Relaxed structures: Sb2Se2Te

In Sb2Se2Te, one Se atom in 14 was replaced by P, S or As. All runs used one cell of 35 atoms, in which the atoms and the lattice relaxed.

Sb2Se2Te (R-3m), relaxed in r2SCAN+D3(BJ):
{"group": "R-3m", "cell": {"a": 4.115, "c": 29.477}, "sites": [["Sb", "6c", 0, 0, 0.4032], ["Se", "6c", 0, 0, 0.2129], ["Te", "3a", 0, 0, 0]]}

P substituting for Se in Sb2Se2Te (R-3m), 1 in 14, relaxed in r2SCAN+D3(BJ):
{"group": "R3", "cell": {"a": 10.827, "c": 29.399}, "sites": [["P", "3a", 0, 0, 0.9325], ["Sb", "3a", 0, 0, 0.544], ["Sb", "3a", 0, 0, 0.7354], ["Sb", "9b", 0.0413, 0.808, 0.4084], ["Sb", "9b", 0.044, 0.8057, 0.2113], ["Sb", "9b", 0.1454, 0.4264, 0.7381], ["Sb", "9b", 0.1527, 0.442, 0.5515], ["Se", "3a", 0, 0, 0.3558], ["Se", "9b", 0.0481, 0.8085, 0.5972], ["Se", "9b", 0.0496, 0.8124, 0.0208], ["Se", "9b", 0.1417, 0.432, 0.3539], ["Se", "9b", 0.1454, 0.4261, 0.9309], ["Te", "3a", 0, 0, 0.1427], ["Te", "9b", 0.0474, 0.81, 0.8096], ["Te", "9b", 0.1412, 0.4281, 0.1414]]}

P substituting for Se in Sb2Se2Te (R-3m), 1 in 14, relaxed in rVV10:
{"group": "R3", "cell": {"a": 11.104, "c": 29.287}, "sites": [["P", "3a", 0, 0, 0.6365], ["Sb", "3a", 0, 0, 0.0253], ["Sb", "3a", 0, 0, 0.8368], ["Sb", "9b", 0.0445, 0.2245, 0.6851], ["Sb", "9b", 0.0509, 0.24, 0.5017], ["Sb", "9b", 0.1409, 0.7127, 0.0245], ["Sb", "9b", 0.1417, 0.7091, 0.8319], ["Se", "3a", 0, 0, 0.2189], ["Se", "9b", 0.0452, 0.2361, 0.8868], ["Se", "9b", 0.0514, 0.2399, 0.3043], ["Se", "9b", 0.1415, 0.7143, 0.638], ["Se", "9b", 0.1451, 0.7152, 0.2201], ["Te", "3a", 0, 0, 0.4288], ["Te", "9b", 0.0467, 0.2381, 0.0967], ["Te", "9b", 0.1429, 0.7144, 0.4288]]}

S substituting for Se in Sb2Se2Te (R-3m), 1 in 14, relaxed in r2SCAN+D3(BJ):
{"group": "R3", "cell": {"a": 10.867, "c": 29.464}, "sites": [["S", "3a", 0, 0, 0.9239], ["Sb", "3a", 0, 0, 0.5455], ["Sb", "3a", 0, 0, 0.74], ["Sb", "9b", 0.0475, 0.81, 0.214], ["Sb", "9b", 0.0494, 0.811, 0.4067], ["Sb", "9b", 0.1442, 0.4313, 0.7393], ["Sb", "9b", 0.1473, 0.4323, 0.5456], ["Se", "3a", 0, 0, 0.3558], ["Se", "9b", 0.0469, 0.8073, 0.5969], ["Se", "9b", 0.0469, 0.8111, 0.0221], ["Se", "9b", 0.1437, 0.4281, 0.3557], ["Se", "9b", 0.1437, 0.4276, 0.9307], ["Te", "3a", 0, 0, 0.1423], ["Te", "9b", 0.0482, 0.809, 0.8098], ["Te", "9b", 0.1415, 0.4288, 0.1433]]}

S substituting for Se in Sb2Se2Te (R-3m), 1 in 14, relaxed in rVV10:
{"group": "R3", "cell": {"a": 11.149, "c": 29.2}, "sites": [["S", "3a", 0, 0, 0.6439], ["Sb", "3a", 0, 0, 0.0236], ["Sb", "3a", 0, 0, 0.8339], ["Sb", "9b", 0.0467, 0.2359, 0.5009], ["Sb", "9b", 0.0478, 0.2339, 0.69], ["Sb", "9b", 0.1431, 0.7143, 0.0224], ["Sb", "9b", 0.1435, 0.715, 0.8334], ["Se", "3a", 0, 0, 0.2189], ["Se", "9b", 0.0486, 0.2386, 0.8859], ["Se", "9b", 0.0492, 0.2391, 0.3041], ["Se", "9b", 0.1413, 0.7142, 0.6377], ["Se", "9b", 0.1442, 0.7137, 0.2195], ["Te", "3a", 0, 0, 0.4289], ["Te", "9b", 0.0454, 0.2376, 0.0947], ["Te", "9b", 0.1423, 0.7147, 0.4283]]}

As substituting for Se in Sb2Se2Te (R-3m), 1 in 14, relaxed in r2SCAN+D3(BJ):
{"group": "R3", "cell": {"a": 10.846, "c": 29.422}, "sites": [["As", "3a", 0, 0, 0.3657], ["Sb", "3a", 0, 0, 0.164], ["Sb", "3a", 0, 0, 0.9724], ["Sb", "9b", 0.0409, 0.8075, 0.8369], ["Sb", "9b", 0.0433, 0.805, 0.6389], ["Sb", "9b", 0.1452, 0.4245, 0.1669], ["Sb", "9b", 0.1487, 0.4375, 0.9805], ["Se", "3a", 0, 0, 0.7845], ["Se", "9b", 0.0487, 0.8106, 0.0254], ["Se", "9b", 0.0495, 0.8113, 0.4496], ["Se", "9b", 0.1415, 0.4323, 0.7826], ["Se", "9b", 0.1446, 0.4276, 0.3589], ["Te", "3a", 0, 0, 0.5716], ["Te", "9b", 0.0471, 0.8106, 0.2378], ["Te", "9b", 0.1417, 0.4278, 0.5697]]}

As substituting for Se in Sb2Se2Te (R-3m), 1 in 14, relaxed in rVV10:
{"group": "R3", "cell": {"a": 11.126, "c": 29.307}, "sites": [["As", "3a", 0, 0, 0.9396], ["Sb", "3a", 0, 0, 0.546], ["Sb", "3a", 0, 0, 0.734], ["Sb", "9b", 0.0428, 0.8085, 0.4062], ["Sb", "9b", 0.0441, 0.8058, 0.2127], ["Sb", "9b", 0.1445, 0.4252, 0.7367], ["Sb", "9b", 0.1484, 0.4366, 0.5533], ["Se", "3a", 0, 0, 0.3527], ["Se", "9b", 0.0481, 0.8099, 0.5998], ["Se", "9b", 0.0483, 0.8113, 0.0183], ["Se", "9b", 0.1423, 0.4309, 0.3513], ["Se", "9b", 0.1442, 0.4282, 0.9333], ["Te", "3a", 0, 0, 0.1428], ["Te", "9b", 0.0473, 0.8102, 0.809], ["Te", "9b", 0.1429, 0.4284, 0.1411]]}
